Relaxed structures: CsNaHgTe2

One point defect at a time was put into CsNaHgTe2: Na vacancy; Cs vacancy; Hg vacancy. The perfect cell has 30 atoms. Its lattice was held, and the atoms relaxed.

CsNaHgTe2 (C2/m), relaxed in r2SCAN:
{"group": "C2/m", "cell": {"a": 7.104, "b": 16.261, "c": 6.99, "beta": 90.0}, "sites": [["Cs", "4i", 0.2499, 0, 0.2711], ["Hg", "4f", 0.25, 0.25, 0.5], ["Na", "4g", 0, 0.25, 0], ["Te", "8j", 0.2499, 0.3691, 0.2442]]}

CsNaHgTe2 (C2/m), relaxed in PBEsol:
{"group": "C2/m", "cell": {"a": 6.979, "b": 15.895, "c": 6.878, "beta": 90.0}, "sites": [["Cs", "4i", 0.2497, 0, 0.2702], ["Hg", "4f", 0.25, 0.25, 0.5], ["Na", "4g", 0, 0.2499, 0], ["Te", "8j", 0.2497, 0.3733, 0.2456]]}

A neutral Na vacancy in CsNaHgTe2 (C2/m), 30-atom cell, spin-polarized, relaxed in r2SCAN:
{"group": "C2", "cell": {"a": 15.682, "b": 16.261, "c": 9.967, "beta": 107.6}, "sites": [["Cs", "4c", 0.0075, 0.8336, 0.7421], ["Cs", "4c", 0.1656, 0.3374, 0.5922], ["Cs", "4c", 0.1721, 0.3312, 0.0785], ["Hg", "4c", 0.0836, 0.0855, 0.6635], ["Hg", "4c", 0.085, 0.5825, 0.6703], ["Hg", "4c", 0.2464, 0.0811, 0.9923], ["Na", "2a", 0, 0.5819, 0], ["Na", "4c", 0.1542, 0.0829, 0.3081], ["Na", "4c", 0.1701, 0.5836, 0.34], ["Te", "4c", 0.003, 0.209, 0.7465], ["Te", "4c", 0.004, 0.464, 0.2503], ["Te", "4c", 0.1624, 0.9597, 0.0727], ["Te", "4c", 0.1648, 0.7008, 0.0856], ["Te", "4c", 0.1651, 0.966, 0.5716], ["Te", "4c", 0.1738, 0.7003, 0.5896]]}

A neutral Na vacancy in CsNaHgTe2 (C2/m), 30-atom cell, spin-polarized, relaxed in PBEsol:
{"group": "C2", "cell": {"a": 15.425, "b": 15.895, "c": 9.799, "beta": 107.68}, "sites": [["Cs", "4c", 0.0071, 0.8339, 0.7427], ["Cs", "4c", 0.1662, 0.3367, 0.5915], ["Cs", "4c", 0.1716, 0.3312, 0.0797], ["Hg", "4c", 0.0827, 0.0864, 0.6646], ["Hg", "4c", 0.0849, 0.582, 0.6714], ["Hg", "4c", 0.2462, 0.0807, 0.9914], ["Na", "2a", 0, 0.5819, 0], ["Na", "4c", 0.1529, 0.0834, 0.3043], ["Na", "4c", 0.1706, 0.5835, 0.3409], ["Te", "4c", 0.0041, 0.4591, 0.2511], ["Te", "4c", 0.0041, 0.2142, 0.7491], ["Te", "4c", 0.1634, 0.9632, 0.5708], ["Te", "4c", 0.165, 0.9543, 0.0731], ["Te", "4c", 0.1653, 0.7048, 0.0854], ["Te", "4c", 0.1729, 0.704, 0.5908]]}

A neutral Cs vacancy in CsNaHgTe2 (C2/m), 30-atom cell, spin-polarized, relaxed in r2SCAN:
29
Lattice="7.104 0 -6.9904 -3.552 -8.1304 -6.9904 -3.552 8.1304 -6.9904" pbc="T T T"
Hg -0.063 0.018 -17.482
Te -0.051 1.943 -15.678
Na -1.789 -0.076 -13.962
Na 1.762 0.035 -14.011
Na -5.307 -0.061 -13.944
Te 0.08 -6.172 -12.311
Te 0.08 -1.959 -12.311
Te 3.489 1.93 -12.265
Te 3.489 6.201 -12.265
Te -3.542 1.875 -12.232
Cs 3.611 -4.065 -12.069
Cs -0.048 4.065 -12.116
Hg -3.532 -0.083 -10.463
Hg 0.035 0.004 -10.546
Hg 3.489 -0.018 -10.492
Cs -0.101 -4.065 -8.979
Cs 3.618 4.065 -8.926
Cs -3.475 4.065 -8.809
Te 3.501 -1.943 -8.687
Te 0 1.926 -8.749
Te 0 6.205 -8.749
Te -3.541 -6.172 -8.612
Te -3.541 -1.958 -8.612
Na 5.314 -0.035 -7.02
Na -1.755 0.061 -6.953
Na 1.763 0.076 -6.972
Te 0.01 -1.875 -5.242
Hg 3.587 -0.004 -3.556
Hg 0.02 0.083 -3.473

A neutral Cs vacancy in CsNaHgTe2 (C2/m), 30-atom cell, spin-polarized, relaxed in PBEsol:
29
Lattice="6.9791 0 -6.878 -3.4895 -7.9476 -6.878 -3.4895 7.9476 -6.878" pbc="T T T"
Hg -0.079 0.017 -17.206
Te -0.055 1.963 -15.437
Na 1.737 0.034 -13.792
Na -5.221 -0.05 -13.722
Na -1.754 -0.083 -13.735
Te 0.092 -5.959 -12.103
Te 0.092 -1.988 -12.103
Te 3.43 1.957 -12.058
Te 3.43 5.99 -12.058
Te -3.473 1.883 -12.015
Cs 3.563 -3.974 -11.882
Cs -0.046 3.974 -11.931
Hg 0.039 0.006 -10.387
Hg -3.466 -0.101 -10.288
Hg 3.41 -0.017 -10.328
Cs -0.072 -3.974 -8.812
Cs 3.528 3.974 -8.764
Cs -3.433 3.974 -8.675
Te 3.435 -1.963 -8.559
Te -0.007 1.943 -8.62
Te -0.007 6.004 -8.62
Te -3.483 -5.941 -8.483
Te -3.483 -2.007 -8.483
Na 5.227 -0.034 -6.914
Na 1.736 0.083 -6.857
Na -1.732 0.05 -6.844
Te 0.017 -1.883 -5.137
Hg 3.529 -0.006 -3.509
Hg 0.023 0.101 -3.41

A neutral Hg vacancy in CsNaHgTe2 (C2/m), 30-atom cell, relaxed in r2SCAN (doubtful: the cell, or its vacuum, may be too small for this result):
29
Lattice="7.104 0 -6.9904 -3.552 -8.1304 -6.9904 -3.552 8.1304 -6.9904" pbc="T T T"
Hg -3.443 -0.064 -17.472
Cs 0.077 -4.003 -15.693
Te -0.084 2.619 -15.586
Na -1.776 0.281 -14.088
Na 1.753 0.549 -14.001
Na -5.318 -0.305 -13.899
Te 0.067 -6.475 -12.463
Te 0.064 -1.651 -12.413
Te -3.732 1.899 -12.355
Te 3.607 5.409 -12.358
Cs 3.463 -4.167 -12.255
Te 3.625 2.584 -12.258
Cs -3.357 -4.071 -12.02
Cs -0.151 4.083 -11.989
Hg -3.666 0.049 -10.498
Hg 0.054 0.1 -10.458
Hg 3.55 0.263 -9.983
Cs -0.159 -4.083 -8.973
Cs -3.469 4.035 -9.044
Te 3.479 -2.619 -8.798
Te -3.574 -6.484 -8.564
Te 0.088 1.978 -8.618
Te 0.163 6.198 -8.641
Te -3.627 -1.686 -8.532
Na 5.288 -0.567 -7.075
Na 1.773 -0.251 -7.143
Na -1.779 0.234 -6.911
Te -0.137 -1.946 -5.399
Hg -0.045 -0.093 -3.543

A neutral Hg vacancy in CsNaHgTe2 (C2/m), 30-atom cell, relaxed in PBEsol (doubtful: the cell, or its vacuum, may be too small for this result):
29
Lattice="6.9791 0 -6.878 -3.4895 -7.9476 -6.878 -3.4895 7.9476 -6.878" pbc="T T T"
Hg -3.412 -0.05 -17.174
Cs 0.076 -3.888 -15.419
Te -0.067 2.587 -15.349
Na -1.746 0.274 -13.877
Na 1.712 0.479 -13.8
Na -5.231 -0.286 -13.681
Te 0.047 -6.237 -12.229
Te 0.038 -1.696 -12.204
Te -3.663 1.914 -12.145
Te 3.536 5.268 -12.115
Cs 3.402 -4.089 -12.05
Te 3.557 2.452 -12.01
Cs -3.311 -3.989 -11.806
Cs -0.144 3.984 -11.829
Hg -3.583 0.025 -10.342
Hg 0.075 0.08 -10.285
Hg 3.496 0.31 -9.853
Cs -3.423 3.944 -8.867
Cs -0.126 -3.979 -8.84
Te 3.433 -2.439 -8.738
Te 0.107 1.996 -8.496
Te 0.136 5.987 -8.513
Te -3.536 -6.272 -8.446
Te -3.54 -1.74 -8.414
Na 1.747 -0.231 -7.007
Na 5.19 -0.508 -6.93
Na -1.728 0.197 -6.814
Te -0.119 -1.99 -5.304
Hg -0.061 -0.105 -3.492
